Relaxed structures: GaAl4BP6

One point defect at a time was put into GaAl4BP6: P vacancy (site 4 of 6); Al-on-P antisite (site 4 of 6). The perfect cell has 24 atoms. Its lattice was held, and the atoms relaxed.

A neutral P vacancy (site 4 of 6) in GaAl4BP6 (P1), 24-atom cell, relaxed in r2SCAN (VASP):
23
Lattice="-0.005 -3.7364 6.1866 0.0045 -3.7373 -6.1872 9.8007 1.869 -0.0074" pbc="T T T"
P 2.284 -3.695 -5.122
Ga 5.33 -1.861 -3.331
Al 8.794 -3.76 -3.072
B 2.251 -3.731 -3.081
P 1.324 -5.61 -2.383
P 4.131 -3.73 -2.404
P 1.332 -1.853 -2.382
P 7.577 -1.875 -2.397
Al 4.333 -3.855 -0.005
Al 7.642 -1.884 -0.048
Al 1.225 -1.831 0.044
Al 4.424 0.193 -0.005
Al 7.355 -5.663 0.074
Al 1.126 -5.633 0.054
P 5.434 -1.859 0.667
P 8.662 -3.807 0.763
P 8.737 0.011 0.752
P 2.194 -3.76 1.062
Ga 5.326 -1.865 2.996
B 2.239 -3.727 3.109
Al 8.787 -3.724 3.123
P 4.128 -3.731 3.779
P 7.528 -1.872 3.9

A neutral P vacancy (site 4 of 6) in GaAl4BP6 (P1), 24-atom cell, relaxed in PBEsol (VASP):
23
Lattice="-0.0041 -3.7239 6.1767 0.0034 -3.7238 -6.1766 9.7922 1.8627 -0.006" pbc="T T T"
P 2.298 -3.675 -5.097
Ga 5.311 -1.856 -3.337
Al 8.79 -3.754 -3.062
B 2.245 -3.716 -3.07
P 1.34 -5.588 -2.387
P 4.122 -3.719 -2.4
P 7.553 -1.869 -2.411
P 1.347 -1.845 -2.387
Al 7.638 -1.88 -0.055
Al 4.343 -3.88 0.007
Al 1.244 -1.819 0.039
Al 4.442 0.238 0.005
Al 7.299 -5.653 0.101
Al 1.125 -5.618 0.052
P 5.423 -1.85 0.653
P 8.739 0.015 0.746
P 8.649 -3.808 0.76
P 2.196 -3.749 1.076
Ga 5.319 -1.857 2.977
B 2.235 -3.714 3.108
Al 8.783 -3.703 3.126
P 4.121 -3.716 3.771
P 7.504 -1.865 3.908

A neutral Al-on-P antisite (site 4 of 6) in GaAl4BP6 (P1), 24-atom cell, relaxed in r2SCAN (VASP):
24
Lattice="-0.005 -3.7364 6.1866 0.0045 -3.7373 -6.1872 9.8007 1.869 -0.0074" pbc="T T T"
P 2.133 -3.755 -5.094
B 2.2 -3.75 -3.075
Al 8.797 -3.687 -3.122
Ga 5.275 -1.868 -3.082
P 1.302 -5.605 -2.39
P 4.048 -3.739 -2.35
P 1.307 -1.879 -2.386
P 7.57 -1.861 -2.326
Al 7.836 -5.56 -0.216
Al 1.225 -5.599 0.025
Al 4.197 -3.648 -0.033
Al 1.182 -1.885 0.028
Al 7.66 -1.856 -0.015
Al 4.148 -0.1 -0.035
P 8.823 -3.712 0.727
P 8.772 0.027 0.727
Al 5.58 -5.659 0.759
P 5.455 -1.862 0.768
P 2.175 -3.738 1.093
Al 8.799 -3.775 3.066
B 2.193 -3.738 3.105
Ga 5.287 -1.875 3.114
P 7.609 -1.863 3.687
P 4.031 -3.746 3.834

A neutral Al-on-P antisite (site 4 of 6) in GaAl4BP6 (P1), 24-atom cell, relaxed in PBEsol (VASP):
24
Lattice="-0.0041 -3.7239 6.1767 0.0034 -3.7238 -6.1766 9.7922 1.8627 -0.006" pbc="T T T"
P 2.115 -3.741 -5.059
B 2.186 -3.738 -3.056
Al 8.789 -3.654 -3.112
Ga 5.254 -1.871 -3.079
P 1.309 -5.591 -2.396
P 1.317 -1.874 -2.387
P 4.025 -3.728 -2.334
P 7.536 -1.848 -2.308
Al 7.862 -5.5 -0.257
Al 1.242 -5.578 0.014
Al 4.218 -3.679 -0.012
Al 1.198 -1.885 0.023
Al 7.655 -1.824 0.005
Al 4.116 -0.103 -0.039
P 8.834 -3.675 0.733
P 8.771 0.064 0.723
Al 5.627 -5.699 0.758
P 5.444 -1.852 0.771
P 2.183 -3.728 1.107
Al 8.793 -3.77 3.074
B 2.174 -3.733 3.102
Ga 5.258 -1.869 3.11
P 7.584 -1.85 3.64
P 4.008 -3.742 3.819
